Relaxed structures: CF4

Hydrostatic pressure was applied to CF4. The atoms and the lattice relaxed at each pressure.

CF4 (C2/c), at 4 GPa, relaxed in HSE06+D3 (VASP):
{"group": "C2/c", "cell": {"a": 7.953, "b": 3.931, "c": 7.643, "beta": 118.61}, "sites": [["C", "4e", 0, 0.2025, 0.25], ["F", "8f", 0.1067, 0.3965, 0.2009], ["F", "8f", 0.1116, 0.008, 0.4033]]}

CF4 (C2/c), at 4 GPa, relaxed in rVV10 (our DFT code):
{"group": "C2/c", "cell": {"a": 7.922, "b": 3.889, "c": 7.58, "beta": 118.52}, "sites": [["C", "4e", 0, 0.2051, 0.25], ["F", "8f", 0.1091, 0.4039, 0.2003], ["F", "8f", 0.1132, 0.0057, 0.4068]]}

CF4 (C2/c), at 6 GPa, relaxed in HSE06+D3 (VASP):
{"group": "C2/c", "cell": {"a": 7.843, "b": 3.849, "c": 7.489, "beta": 118.42}, "sites": [["C", "4e", 0, 0.2069, 0.25], ["F", "8f", 0.1085, 0.4047, 0.2004], ["F", "8f", 0.1123, 0.0084, 0.406]]}

CF4 (C2/c), at 6 GPa, relaxed in rVV10 (our DFT code):
{"group": "C2/c", "cell": {"a": 7.821, "b": 3.816, "c": 7.441, "beta": 118.32}, "sites": [["C", "4e", 0, 0.2092, 0.25], ["F", "8f", 0.1106, 0.4115, 0.1995], ["F", "8f", 0.1139, 0.0062, 0.4092]]}

CF4 (C2/c), at 6 GPa, relaxed in r2SCAN+D3(BJ) (our DFT code):
{"group": "C2/c", "cell": {"a": 7.766, "b": 3.787, "c": 7.399, "beta": 118.29}, "sites": [["C", "4e", 0, 0.2099, 0.25], ["F", "8f", 0.1104, 0.4107, 0.2009], ["F", "8f", 0.1123, 0.0086, 0.4079]]}

CF4 (C2/c), at 8 GPa, relaxed in HSE06+D3 (VASP):
{"group": "C2/c", "cell": {"a": 7.749, "b": 3.785, "c": 7.368, "beta": 118.25}, "sites": [["C", "4e", 0, 0.2102, 0.25], ["F", "8f", 0.11, 0.4111, 0.1998], ["F", "8f", 0.113, 0.0087, 0.4082]]}

CF4 (C2/c), at 8 GPa, relaxed in rVV10 (our DFT code):
{"group": "C2/c", "cell": {"a": 7.744, "b": 3.757, "c": 7.329, "beta": 118.12}, "sites": [["C", "4e", 0, 0.2129, 0.25], ["F", "8f", 0.1118, 0.4181, 0.199], ["F", "8f", 0.1143, 0.0071, 0.4112]]}
